Crystal record: Fe4SiGe3 (Im-3m)

This crystal was derived from FeSi (Pm-3m) by replacing 75% of the Si by Ge in an ordered pattern.

Method
We optimised the atoms and lattice with plane-wave r2SCAN in VASP, keeping the symmetry. We then ran the hybrid HSE06 (VASP) on the result. For comparison we relaxed it with PBEsol (GPAW).

Computing times, on virtual CPUs of a shared AMD EPYC server
Method | k-points | One run
r2SCAN (VASP) | 10×10×10 | not given
PBEsol (GPAW) | 10×10×10 | 86 s on 2 CPUs
SCAN (VASP) | 10×10×10 | not given
rMS-RPBEl (VASP) | 10×10×10 | not given
HSE06 (VASP) | 8×8×8 | not given
RPA@r2SCAN (VASP) | n/a | not given
One run is the wall time to compute the 8-atom cell from scratch, at fixed geometry with those k-points, plus any analysis of its bands, orbitals and charges, which differs between methods. HSE06 (VASP) takes its exact exchange from every second k-point along each axis. The RPA's time for a cell covers about twenty starts of its program, on the primitive cell and several k-meshes, which count as one run.

The properties listed below are for a state with no moment on Fe. HSE06 tends to make a metal's bands too wide and its moments too large, so a GGA is often nearer to measurement. The density of states is a broadened average over interpolated bands, and can be 20% or more from the value at the Fermi level itself.

Properties
Property | r2SCAN | HSE06 | PBEsol
Formation energy (eV/atom) | 0.181 | n/a | −0.204
Volume per atom (Å³) | 11.30 | n/a | 11.41
Bulk modulus (GPa) | 225 | n/a | 222
Density of states within 0.4 eV of E_F (states/eV per atom) | 0.41 | 0.11 | 0.59
Shear modulus (GPa) | 66 | n/a | 70
Debye temperature from elasticity (K) | 414 | n/a | 426

It has no band gap in r2SCAN, and the states at the Fermi level are mainly Fe d. It has none in HSE06 either. The machine-learned potential MACE-MPA-0 disagrees on the shear modulus, giving 91 GPa.

Stability
At 0 K, PBEsol finds no imaginary vibration at the zone centre. In r2SCAN it is unstable against its elements. The RPA's numerical error is about 5 meV per atom in a crystal with a clear gap and 15 in one without, or at times three times that, so it doesn't resolve smaller differences. Its formation energies count from magnetic elements whose own energies can be 0.1 to 0.2 eV per atom off. In RPA@r2SCAN (VASP), at the r2SCAN geometry, this crystal's formation energy from the elements is 0.025 eV/atom, and its energy of mixing from FeSi and FeGe in the Pm-3m structure is 11.8 meV/atom.

Structure
The crystal is cubic (Im-3m). Its primitive cell in extended XYZ format, in Å:
8
Lattice="2.827 2.827 2.827 -2.827 2.827 -2.827 -2.827 2.827 2.827" pbc="T T T"
Ge 1.414 1.414 1.414
Ge -1.414 4.241 1.414
Ge -1.414 1.414 1.414
Si -1.414 1.414 -1.414
Fe 0 0 0
Fe -2.827 2.827 0
Fe 0 2.827 2.827
Fe 0 2.827 0